Orthorhombic Cd2ZnSeTe2 from first principles

The starting structure is a calculated one from the Alexandria database (agm004751307).

Method
Our DFT code relaxed the cell in HSE06, with our DFT code's soft PAW datasets, plane waves to 420 eV, Gaussian smearing of 0.02 eV. That geometry also served for r2SCAN+SOC (our DFT code). A copy was also relaxed with r2SCAN (our DFT code).

Computing times, on virtual CPUs of a shared AMD EPYC server
Method | k-points | One run
HSE06 (our DFT code) | 4×4×4 | 2 min on 6 CPUs
r2SCAN (our DFT code) | 4×4×4 | 1.8 min on 2 CPUs
r2SCAN+SOC (our DFT code) | 4×4×4 | 2.2 min on 4 CPUs
sX-LDA (VASP) | 2×2×2 | not given
One run is the wall time to compute the 12-atom cell from scratch, at fixed geometry with those k-points, plus any analysis of its bands, orbitals and charges, which differs between methods.

Structure
The crystal is orthorhombic (Cmc21). Its primitive cell in extended XYZ format, in Å:
12
Lattice="6.694 -3.8302 0 6.694 3.8302 0 0 0 7.2157" pbc="T T T"
Zn 6.694 1.109 3.767
Zn 6.694 -1.109 0.159
Se 6.694 1.116 6.271
Se 6.694 -1.116 2.663
Cd 8.796 2.472 7.213
Cd 4.592 -2.472 3.605
Cd 4.592 2.472 7.213
Cd 8.796 -2.472 3.605
Te 8.792 2.462 2.83
Te 4.596 -2.462 6.438
Te 4.596 2.462 2.83
Te 8.792 -2.462 6.438

Stability
At 0 K, PBEsol in our DFT code finds no imaginary vibration at the zone centre.

Properties
Property | Method and value
Band gap (eV) | HSE06 gives 1.67, r2SCAN gives 1.30, r2SCAN+SOC gives 1.09
Formation energy (eV/atom) | HSE06 gives −0.659, r2SCAN gives −0.629
Volume per atom (Å³) | HSE06 gives 30.83, r2SCAN gives 30.60
Harmonic-mean electron mass (m_e) | r2SCAN gives 0.101, r2SCAN+SOC gives 0.095
Harmonic-mean hole mass (m_e) | r2SCAN gives 0.26, r2SCAN+SOC gives 0.22

In HSE06 the gap is direct. PBEsol in our DFT code disagrees on the formation energy, giving −0.449 eV/atom.